Relaxed structures: Al6As5Sb

The amount of Ge in Al6As5Sb was varied, by putting it in place of one As atom (site 2 of 5) in cells of 48 and 12 atoms. In each cell the atoms and the lattice relaxed.

Ge substituting for As (site 2 of 5) in Al6As5Sb (P3m1), 5% Ge, spin-polarized, relaxed in PBE (Quantum ESPRESSO):
{"group": "P3m1", "cell": {"a": 8.201, "c": 20.257}, "sites": [["Al", "1a", 0, 0, 0.3195], ["Al", "1a", 0, 0, 0.8356], ["Al", "1b", "1/3", "2/3", 0.1609], ["Al", "1b", "1/3", "2/3", 0.6734], ["Al", "1c", "2/3", "1/3", 0.5098], ["Al", "1c", "2/3", "1/3", 0.9966], ["Al", "3d", 0.0002, 0.5001, 0.8354], ["Al", "3d", 0.0009, 0.5004, 0.3206], ["Al", "3d", 0.1662, 0.3324, 0.9983], ["Al", "3d", 0.1673, 0.3345, 0.5106], ["Al", "3d", 0.3277, 0.1638, 0.1605], ["Al", "3d", 0.3335, 0.1667, 0.6729], ["As", "1a", 0, 0, 0.7125], ["As", "1b", "1/3", "2/3", 0.0379], ["As", "1b", "1/3", "2/3", 0.5507], ["As", "1c", "2/3", "1/3", 0.8741], ["As", "3d", 0.1668, 0.3335, 0.8752], ["As", "3d", 0.3335, 0.1667, 0.5497], ["As", "3d", 0.3355, 0.1677, 0.0374], ["As", "3d", 0.5, 0, 0.7125], ["As", "3d", 0.5007, 0.0015, 0.1994], ["Ge", "1a", 0, 0, 0.1999], ["Sb", "1c", "2/3", "1/3", 0.3767], ["Sb", "3d", 0.1666, 0.3332, 0.3781]]}

Ge substituting for As (site 2 of 5) in Al6As5Sb (P3m1), 20% Ge, spin-polarized, relaxed in PBE (Quantum ESPRESSO):
12
Lattice="4.0785 0 0 -2.0392 3.5321 0 0 0 20.5821" pbc="T T T"
As 0 2.355 0.707
Al 0 2.355 3.196
Ge 2.039 1.177 4.151
Al 2.039 1.177 6.625
Sb 0 0 7.869
Al 0 0 10.558
As 0 2.355 11.372
Al 0 2.355 13.866
As 2.039 1.177 14.676
Al 2.039 1.177 17.168
As 0 0 17.979
Al 0 0 20.471
